Relaxed structures: MgRh4In3

The amount of Tl in MgRh4In3 was varied, by putting it in place of one In atom (site 1 of 2) in cells of 32 and 16 atoms. In each cell the atoms and the lattice relaxed.

MgRh4In3 (I4/mmm), relaxed in r2SCAN+SOC:
{"group": "I4/mmm", "cell": {"a": 4.491, "c": 12.695}, "sites": [["In", "2b", 0, 0, 0.5], ["In", "4e", 0, 0, 0.2475], ["Mg", "2a", 0, 0, 0], ["Rh", "8g", 0, 0.5, 0.1249]]}

MgRh4In3 (I4/mmm), relaxed in HSE06:
{"group": "I4/mmm", "cell": {"a": 4.482, "c": 12.669}, "sites": [["In", "2b", 0, 0, 0.5], ["In", "4e", 0, 0, 0.2476], ["Mg", "2a", 0, 0, 0], ["Rh", "8g", 0, 0.5, 0.125]]}

Tl substituting for In (site 1 of 2) in MgRh4In3 (I4/mmm), 8.33% Tl, relaxed in r2SCAN:
{"group": "I4/mmm", "cell": {"a": 6.36, "c": 25.436}, "sites": [["In", "2b", 0, 0, 0.5], ["In", "4d", 0, 0.5, 0.25], ["In", "4e", 0, 0, 0.1268], ["In", "4e", 0, 0, 0.3733], ["In", "8g", 0, 0.5, 0.1241], ["Mg", "4c", 0, 0.5, 0], ["Mg", "4e", 0, 0, 0.25], ["Rh", "16m", 0.2484, 0.2484, 0.4368], ["Rh", "16m", 0.25, 0.25, 0.1878], ["Tl", "2a", 0, 0, 0]]}

Tl substituting for In (site 1 of 2) in MgRh4In3 (I4/mmm), 8.33% Tl, relaxed in PBEsol:
{"group": "I4/mmm", "cell": {"a": 6.333, "c": 25.324}, "sites": [["In", "2b", 0, 0, 0.5], ["In", "4d", 0, 0.5, 0.25], ["In", "4e", 0, 0, 0.1267], ["In", "4e", 0, 0, 0.3733], ["In", "8g", 0, 0.5, 0.1241], ["Mg", "4c", 0, 0.5, 0], ["Mg", "4e", 0, 0, 0.25], ["Rh", "16m", 0.2485, 0.2485, 0.4368], ["Rh", "16m", 0.25, 0.25, 0.1877], ["Tl", "2a", 0, 0, 0]]}

Tl substituting for In (site 1 of 2) in MgRh4In3 (I4/mmm), 8.33% Tl, relaxed in r2SCAN+SOC:
{"group": "I4/mmm", "cell": {"a": 6.359, "c": 25.435}, "sites": [["In", "2b", 0, 0, 0.5], ["In", "4d", 0, 0.5, 0.25], ["In", "4e", 0, 0, 0.1268], ["In", "4e", 0, 0, 0.3734], ["In", "8g", 0, 0.5, 0.1241], ["Mg", "4c", 0, 0.5, 0], ["Mg", "4e", 0, 0, 0.25], ["Rh", "16m", 0.2486, 0.2486, 0.4369], ["Rh", "16m", 0.25, 0.25, 0.3123], ["Tl", "2a", 0, 0, 0]]}

Tl substituting for In (site 1 of 2) in MgRh4In3 (I4/mmm), 16.7% Tl, relaxed in r2SCAN:
{"group": "Cmmm", "cell": {"a": 6.364, "b": 12.747, "c": 6.371}, "sites": [["In", "2d", 0, 0, 0.5], ["In", "4i", 0, 0.2471, 0], ["In", "4j", 0, 0.2528, 0.5], ["Mg", "2a", 0, 0, 0], ["Mg", "2c", 0, 0.5, 0.5], ["Rh", "16r", 0.2484, 0.126, 0.2516], ["Tl", "2b", 0, 0.5, 0]]}

Tl substituting for In (site 1 of 2) in MgRh4In3 (I4/mmm), 16.7% Tl, relaxed in PBEsol:
{"group": "Cmmm", "cell": {"a": 6.335, "b": 12.69, "c": 6.342}, "sites": [["In", "2d", 0, 0, 0.5], ["In", "4i", 0, 0.2473, 0], ["In", "4j", 0, 0.2527, 0.5], ["Mg", "2a", 0, 0, 0], ["Mg", "2c", 0, 0.5, 0.5], ["Rh", "16r", 0.2484, 0.126, 0.2515], ["Tl", "2b", 0, 0.5, 0]]}

Tl substituting for In (site 1 of 2) in MgRh4In3 (I4/mmm), 16.7% Tl, relaxed in r2SCAN+SOC:
{"group": "Cmmm", "cell": {"a": 6.363, "b": 12.745, "c": 6.368}, "sites": [["In", "2d", 0, 0, 0.5], ["In", "4i", 0, 0.247, 0], ["In", "4j", 0, 0.2527, 0.5], ["Mg", "2a", 0, 0, 0], ["Mg", "2c", 0, 0.5, 0.5], ["Rh", "16r", 0.2486, 0.1259, 0.2514], ["Tl", "2b", 0, 0.5, 0]]}

Tl substituting for In (site 1 of 2) in MgRh4In3 (I4/mmm), 16.7% Tl, relaxed in HSE06:
{"group": "Cmmm", "cell": {"a": 6.351, "b": 12.717, "c": 6.356}, "sites": [["In", "2d", 0, 0, 0.5], ["In", "4i", 0, 0.2473, 0], ["In", "4j", 0, 0.2526, 0.5], ["Mg", "2a", 0, 0, 0], ["Mg", "2c", 0, 0.5, 0.5], ["Rh", "16r", 0.2484, 0.126, 0.2515], ["Tl", "2b", 0, 0.5, 0]]}
